Computed properties of In5Ga2BN8 (P3m1)

In5Ga2BN8 was derived from In5Ga2AlN8 (P3m1; itself made from InN by substitution) by replacing Al by B.

Method
Structure relaxed by r2SCAN in the program VASP. Also run on that structure: the hybrid HSE06 (VASP). Relaxed separately: PBEsol (VASP).

Computing times, on virtual CPUs of a shared AMD EPYC server
Method | k-points | One run
r2SCAN (VASP) | 11×11×2 | 3.7 min on 4 CPUs
PBEsol (VASP) | 11×11×2 | 3.4 min on 2 CPUs
TPSS (VASP) | 11×11×2 | 42 min on 2 CPUs
HSE06 (VASP) | 10×10×2 | 61 min on 16 CPUs
One run is the wall time to compute the 16-atom cell from scratch, at fixed geometry with those k-points, plus any analysis of its bands, orbitals and charges, which differs between methods. HSE06 (VASP) takes its exact exchange from every second k-point along each axis.

A machine-learned potential finds that this structure, once disturbed, distorts and gains at least 132 meV per atom.

Structure
Trigonal, P3m1 (No. 156), with a = 3.362 Å, c = 21.945 Å
N 1c (2/3, 1/3, 0.2282), 1b (1/3, 2/3, 0.0908), 1c (2/3, 1/3, 0.4799), 1b (1/3, 2/3, 0.3433), 1c (2/3, 1/3, 0.7315), 1b (1/3, 2/3, 0.5949), 1c (2/3, 1/3, 0.9548), 1b (1/3, 2/3, 0.8216)
B 1b (1/3, 2/3, 0.7551)
Ga 1b (1/3, 2/3, 0.2562), 1b (1/3, 2/3, 0.5079)
In 1c (2/3, 1/3, 0.1297), 1b (1/3, 2/3, 0.9937), 1c (2/3, 1/3, 0.3815), 1c (2/3, 1/3, 0.6332), 1c (2/3, 1/3, 0.8577)

In has 4 N at 2.10 to 2.16 Å; Ga has 4 N at 1.91 to 2.04 Å; B has 4 N at 1.46 to 2.01 Å.

Stability
At 0 K, the machine-learned potential MACE-MPA-0 finds it unstable, with imaginary vibration at the zone centre (down to 248i cm⁻¹).

Properties
Band gap (eV): r2SCAN gives 0.10, HSE06 gives 0.78, PBEsol gives 0.00
Formation energy (eV/atom): r2SCAN gives −0.121, PBEsol gives −0.061
Volume per atom (Å³): r2SCAN gives 13.43, PBEsol gives 13.29

The r2SCAN gap is so narrow that the bands may be crossed or inverted. The tight-binding model GFN1-xTB disagrees on the volume per atom, giving 14.68 Å³.